Relaxed structures from a DFT study of Mg on Sr's site in SrTiO3 (Pm-3m)

They can include metastable forms and reference structures, such as a clean host or a free molecule. Learned potentials proposed many of the starting structures, and made any amorphous part.

A periodic cell (MgO36Sr11Ti12, charge +1, net moment 1 μB), relaxed in DD-RSH-CAM:
60
Lattice="3.9067 7.8133 3.9067 3.9067 3.9067 -7.8133 -3.9067 7.8133 -3.9067" pbc="T T T"
Ti 1.865 9.832 -9.834
Ti 1.901 13.668 -9.782
O 0.045 9.693 -9.596
Mg 3.297 4.531 -7.817
Sr 3.862 7.857 -7.848
O 2.081 9.701 -7.799
Sr 0.003 11.704 -7.828
O 1.814 13.691 -7.847
O 3.947 5.769 -6.158
O 0.045 9.761 -5.968
O 3.936 13.637 -5.996
Ti 1.875 5.918 -5.853
O 5.846 7.826 -5.864
Ti 1.931 9.797 -5.917
O 1.957 11.722 -5.918
Ti 1.894 13.677 -5.869
Ti 5.789 13.731 -5.912
O 1.97 15.646 -5.879
O 0.054 5.807 -5.752
O 1.997 7.783 -5.775
Ti -1.984 9.733 -5.751
O 3.943 9.8 -5.783
O 0.02 13.673 -5.763
O 5.992 11.641 -5.518
O 2.11 5.728 -3.946
Sr -0.038 7.82 -3.903
Sr 3.86 7.823 -3.896
O 5.99 9.62 -3.903
O -1.709 9.746 -3.896
O 1.889 9.818 -3.895
Sr 0.014 11.702 -3.926
Sr 3.847 11.733 -3.909
O 2.073 13.639 -3.934
O 5.744 13.769 -3.902
Sr 3.886 15.624 -3.902
O 5.996 11.65 -2.26
O 0.049 5.849 -2.06
O 1.985 7.792 -2.06
O 0.04 13.601 -2.108
Ti 1.909 5.839 -2.002
Ti 1.934 9.762 -2.012
O 3.951 9.782 -2.03
O 2.045 15.615 -2.038
O 1.956 3.9 -1.863
O -1.883 7.79 -1.885
O 1.986 11.697 -1.888
Ti 1.86 13.698 -1.94
O 0.045 9.766 -1.822
Ti 5.83 9.783 -1.837
O 0.045 1.842 -1.652
Sr -0.054 7.827 -0.068
O 1.876 5.982 0.011
Sr 3.906 7.8 0.014
O 5.746 9.869 0.007
Sr 0.016 11.71 -0.046
Sr 3.834 11.745 -0.001
O 1.911 13.672 -0.002
O 2.114 9.622 0.055
Ti 1.915 5.877 1.849
O 2.014 11.668 1.873

A periodic cell (MgO36Sr11Ti12, charge +2), relaxed in r2SCAN:
60
Lattice="3.9067 7.8133 3.9067 3.9067 3.9067 -7.8133 -3.9067 7.8133 -3.9067" pbc="T T T"
O 0.73 12.32 -10.251
O 2.073 15.634 -9.601
O 0.019 9.607 -9.527
O 1.868 13.478 -7.866
O 2.083 9.952 -7.842
Sr -0.044 11.696 -7.813
Sr 3.95 15.657 -7.762
O 3.959 5.808 -6.052
O 0.041 9.799 -5.982
Ti 1.985 13.667 -5.966
O 3.919 13.775 -5.969
O 1.872 15.603 -5.955
Ti 1.844 5.817 -5.909
O 2.02 7.784 -5.915
Ti -1.952 9.735 -5.865
Ti 1.961 9.785 -5.891
O 5.724 11.712 -5.892
O 0.011 13.559 -5.788
O 1.955 3.916 -5.706
O -0.031 5.805 -5.675
O -1.863 7.824 -5.73
O 3.948 9.693 -5.725
O 2.066 11.709 -5.749
Sr 0.073 7.821 -3.969
Sr 0.088 11.767 -3.971
O 2.071 5.948 -3.899
Sr 3.897 7.817 -3.885
O 1.867 9.729 -3.871
O 6.077 9.908 -3.869
O -1.67 9.976 -3.89
Sr 3.926 11.68 -3.929
O 2.042 13.72 -3.858
O 5.628 13.653 -3.877
Sr 3.86 15.593 -3.883
O -2.195 6.093 -3.769
O 3.921 9.844 -2.068
O 1.78 3.913 -2.025
Ti 1.973 5.843 -2.007
O -0.04 6.094 -2.041
Ti 2.038 9.713 -1.959
Ti 5.955 9.807 -2.003
Ti -1.79 9.902 -2.017
Ti 1.946 13.639 -1.998
O 0.018 13.899 -1.972
O -1.75 3.901 -1.921
Ti -1.922 5.686 -1.938
O 2.092 7.811 -1.862
O 1.82 11.744 -1.87
O 0 9.542 -1.817
O 0.016 1.67 -1.602
Mg 0.31 15.409 -0.463
Sr 3.953 7.788 -0.064
Sr 0.057 3.873 -0.005
O 1.907 5.773 0.038
Sr 0.082 7.789 0.042
Sr 3.943 11.663 -0.04
O 5.707 9.695 0.054
O 2.135 9.783 0.061
Ti 1.954 5.886 1.937
Ti 1.992 9.656 1.974

A periodic cell (MgO36Sr11Ti12, charge +1, net moment 1 μB), relaxed in DD-RSH-CAM:
60
Lattice="3.9067 7.8133 3.9067 3.9067 3.9067 -7.8133 -3.9067 7.8133 -3.9067" pbc="T T T"
O 1.82 11.716 -9.62
O 1.866 5.958 -7.797
Sr 0.011 7.791 -7.803
Sr 3.914 7.796 -7.792
O 1.92 9.768 -7.834
Sr -0.023 11.731 -7.82
O 1.943 13.678 -7.831
Sr 3.92 15.633 -7.793
O 1.995 3.903 -5.872
Ti 2.041 5.827 -5.897
O -1.849 7.822 -5.944
O 3.871 9.646 -5.874
Ti -1.884 9.784 -5.925
O 2.025 11.726 -5.888
O -0.039 13.56 -5.859
Ti 1.998 13.669 -5.898
O 3.867 13.79 -5.858
O 3.867 6.028 -5.8
O 1.816 7.839 -5.808
Ti 2.011 9.756 -5.85
O -0.049 9.887 -5.822
O 5.606 11.716 -5.806
O 1.808 15.606 -5.812
O 3.855 17.398 -5.796
O 1.899 2.031 -3.864
O 1.929 5.791 -3.873
Sr 0.064 7.791 -3.917
Sr 3.891 7.819 -3.882
O 5.785 9.66 -3.9
O 1.946 9.844 -3.892
Sr 0.07 11.731 -3.947
Sr 3.937 11.699 -3.893
O 1.916 13.599 -3.869
O -2.087 6.179 -3.824
O -2.077 9.455 -3.831
O -1.832 3.896 -2.053
O -1.824 11.724 -2.067
Ti -1.92 5.751 -1.956
Ti 1.972 5.843 -1.951
O 2.006 7.82 -1.992
O -0.033 9.683 -1.963
Ti 5.934 9.781 -2.023
Ti -1.909 9.883 -1.979
Ti 2.027 13.631 -2.004
O -0.038 5.936 -1.948
Ti 1.982 9.737 -1.934
O 3.852 9.867 -1.936
O 3.852 13.565 -1.895
O 1.798 3.868 -1.817
O 1.793 11.773 -1.816
O -0.042 13.978 -1.847
Mg 0.612 15.624 -0.612
Sr 3.947 7.818 -0.064
O 1.968 5.939 0.021
Sr 0.048 7.802 0.018
O 1.95 9.691 0.027
Sr 3.971 11.698 -0.044
Ti 2.002 5.947 1.967
Ti 1.994 9.693 1.981
O 3.857 9.468 2.067
